Relaxed structures: MgSnAs2

A uniaxial stress strained MgSnAs2 along [0001]. Positive strain is tensile. Indices refer to the conventional cell of the ordered crystal (R3m). The atoms and the rest of the lattice relaxed, so that the only stress is the imposed one.

MgSnAs2 (R3m), -1.5% uniaxial strain along [0001], relaxed in PBEsol:
{"group": "R3m", "cell": {"a": 4.3, "c": 20.45}, "sites": [["As", "3a", 0, 0, 0.0043], ["As", "3a", 0, 0, 0.4929], ["Mg", "3a", 0, 0, 0.1359], ["Sn", "3a", 0, 0, 0.6169]]}

MgSnAs2 (R3m), -3% uniaxial strain along [0001], relaxed in PBEsol:
{"group": "R3m", "cell": {"a": 4.315, "c": 20.138}, "sites": [["As", "3a", 0, 0, 0.0045], ["As", "3a", 0, 0, 0.4913], ["Mg", "3a", 0, 0, 0.1369], ["Sn", "3a", 0, 0, 0.6172]]}

MgSnAs2 (R3m), -4.5% uniaxial strain along [0001], relaxed in PBEsol:
{"group": "R3m", "cell": {"a": 4.33, "c": 19.827}, "sites": [["As", "3a", 0, 0, 0.0047], ["As", "3a", 0, 0, 0.4896], ["Mg", "3a", 0, 0, 0.1382], ["Sn", "3a", 0, 0, 0.6174]]}

MgSnAs2 (R3m), -4.5% uniaxial strain along [0001], other dimensions held, relaxed in PBEsol:
{"group": "R3m", "cell": {"a": 4.286, "c": 19.827}, "sites": [["As", "3a", 0, 0, 0.5102], ["As", "3a", 0, 0, 0.995], ["Mg", "3a", 0, 0, 0.8621], ["Sn", "3a", 0, 0, 0.3828]]}
